Tetragonal TmCo4Sn8 from first principles

The starting structure is that of SmCr4Al8 (I4/mmm), with Sm replaced by Tm, Cr replaced by Co, and Al replaced by Sn.

Method
VASP relaxed the atoms and the lattice in PBE, with PBE PAW potentials (Co, Sn_d, Tm_3), a 520 eV cutoff, Gaussian smearing of 0.1 eV and 5×5×5 k-points along the computed cell's own vectors. The spins are collinear and spin–orbit coupling is left out, so no moment has an orbital part. An atom's moment is the part within a sphere round it, so the atoms' moments needn't add up to the cell's. In a test, a search of spin orders like the one below ended with antiparallel spins for three in four known antiferromagnets, and with parallel ones for seven in eight ferromagnets.

Computing times, on virtual CPUs of a shared server
Method | k-points | Work | Runs | Total CPU time
PBE (VASP) | 5×5×5 | 1 cell of 13 atoms, relaxed | 6 | 11 h
A total includes any relaxation, mostly from another method's geometry, and further runs for band edges, spin states, other properties or references, whose cells and meshes can differ.

A machine-learned potential finds that the relaxed structure, once disturbed, distorts and gains about 177 meV per atom or more. The 4f electrons of Tm are frozen in the core, as in Tm³⁺, so no computed moment includes theirs. By Hund's rules the free ion has 7 μB, from spin and orbit together, and a crystal's field can lower that. The PBE formation energy is against the pure elements, each relaxed by the same method, and has no fitted corrections. In a test on known compounds, such values lay typically 0.05 eV per atom from measured enthalpies, and over 0.18 in one case of ten.

Structure
The crystal is tetragonal (I4/mmm). Its 13-atom cell in JSON:
{"lattice_angstrom": [[-4.71, 4.71, 2.8957], [4.71, -4.71, 2.8957], [4.71, 4.71, -2.8957]], "species": ["Co", "Co", "Co", "Co", "Sn", "Sn", "Sn", "Sn", "Sn", "Sn", "Sn", "Sn", "Tm"], "fractional": [[0.0, 0.0, 0.5], [0.5, 0.5, 0.5], [0.0, 0.5, 0.0], [0.5, 0.0, 0.0], [0.3262, 0.0, 0.3262], [0.6738, 0.0, 0.6738], [0.0, 0.6738, 0.6738], [0.0, 0.3262, 0.3262], [0.2807, 0.5, 0.7807], [0.7193, 0.5, 0.2193], [0.5, 0.7193, 0.2193], [0.5, 0.2807, 0.7807], [0.0, 0.0, 0.0]]}

Spin moments in μB, without the 4f electrons of Tm, in the same order of atoms:
PBE: 0.43 0.43 0.43 0.43 0.00 0.00 0.00 0.00 0.00 0.00 0.00 0.00 0.03

Results
Net spin moment of the 13-atom cell, without the 4f electrons of Tm: PBE gives 1.70 μB
Formation energy: PBE gives 0.101 eV/atom
Volume: PBE gives 19.77 Å³ per atom

In PBE the state given has parallel spins, and no gap or one of under 0.1 eV. Its spins started with sizes of 2.5 μB on Co. The crystal was first relaxed from a start with parallel spins, and two other patterns of signs were then tried at that geometry. The first state is the one given. The nearest other had antiparallel spins that cancel, and lay within 1 meV per atom of Co of it, above or below. So small a difference leaves the true order open. The relaxation kept the symmetry of the atoms and their starting spins. Any distortions of under 0.02 Å were then averaged out.

As the formation energy is positive, the crystal is unstable against its elements in this method.